Relaxed structures: CaBr2

In CaBr2, every Ca atom was replaced by Sr, Sn or Pb. Each began in the structure of CaBr2, and the atoms and the lattice relaxed within its symmetry.

CaBr2 (P42/mnm), relaxed in SCAN (VASP):
{"group": "P4_2/mnm", "cell": {"a": 6.779, "c": 4.353}, "sites": [["Br", "4f", 0.198, 0.802, 0.5], ["Ca", "2a", 0, 0, 0]]}

CaBr2 (P42/mnm), relaxed in AM05 (SIESTA):
{"group": "P4_2/mnm", "cell": {"a": 6.814, "c": 4.384}, "sites": [["Br", "4f", 0.1962, 0.8038, 0.5], ["Ca", "2a", 0, 0, 0]]}

SrBr2 (P42/mnm), relaxed in r2SCAN (VASP):
{"group": "P4_2/mnm", "cell": {"a": 7.111, "c": 4.67}, "sites": [["Br", "4f", 0.1964, 0.8036, 0.5], ["Sr", "2a", 0, 0, 0]]}

SrBr2 (P42/mnm), relaxed in SCAN (VASP):
{"group": "P4_2/mnm", "cell": {"a": 7.095, "c": 4.649}, "sites": [["Br", "4f", 0.1969, 0.8031, 0.5], ["Sr", "2a", 0, 0, 0]]}

SrBr2 (P42/mnm), relaxed in AM05 (SIESTA):
{"group": "P4_2/mnm", "cell": {"a": 7.1, "c": 4.698}, "sites": [["Br", "4f", 0.1947, 0.8053, 0.5], ["Sr", "2a", 0, 0, 0]]}

SnBr2 (P42/mnm), relaxed in r2SCAN (VASP):
{"group": "P4_2/mnm", "cell": {"a": 7.05, "c": 4.414}, "sites": [["Br", "4f", 0.2017, 0.7983, 0.5], ["Sn", "2a", 0, 0, 0]]}

SnBr2 (P42/mnm), relaxed in SCAN (VASP):
{"group": "P4_2/mnm", "cell": {"a": 7.026, "c": 4.397}, "sites": [["Br", "4f", 0.2017, 0.7983, 0.5], ["Sn", "2a", 0, 0, 0]]}

SnBr2 (P42/mnm), relaxed in AM05 (SIESTA):
{"group": "P4_2/mnm", "cell": {"a": 7.03, "c": 4.456}, "sites": [["Br", "4f", 0.1998, 0.8002, 0.5], ["Sn", "2a", 0, 0, 0]]}

PbBr2 (P42/mnm), relaxed in SCAN (VASP):
{"group": "P4_2/mnm", "cell": {"a": 7.072, "c": 4.538}, "sites": [["Br", "4f", 0.1992, 0.8008, 0.5], ["Pb", "2a", 0, 0, 0]]}

PbBr2 (P42/mnm), relaxed in AM05 (SIESTA):
{"group": "P4_2/mnm", "cell": {"a": 7.098, "c": 4.616}, "sites": [["Br", "4f", 0.1971, 0.8029, 0.5], ["Pb", "2a", 0, 0, 0]]}

SrBr2 (P42/mnm), held on the lattice of CaBr2, relaxed in r2SCAN (VASP):
{"group": "P4_2/mnm", "cell": {"a": 6.813, "c": 4.367}, "sites": [["Br", "4f", 0.2009, 0.7991, 0.5], ["Sr", "2a", 0, 0, 0]]}

SrBr2 (P42/mnm), held on the lattice of CaBr2, relaxed in SCAN (VASP):
{"group": "P4_2/mnm", "cell": {"a": 6.779, "c": 4.353}, "sites": [["Br", "4f", 0.2008, 0.7992, 0.5], ["Sr", "2a", 0, 0, 0]]}

SrBr2 (P42/mnm), held on the lattice of CaBr2, relaxed in AM05 (SIESTA):
{"group": "P4_2/mnm", "cell": {"a": 6.815, "c": 4.384}, "sites": [["Br", "4f", 0.1997, 0.8003, 0.5], ["Sr", "2a", 0, 0, 0]]}
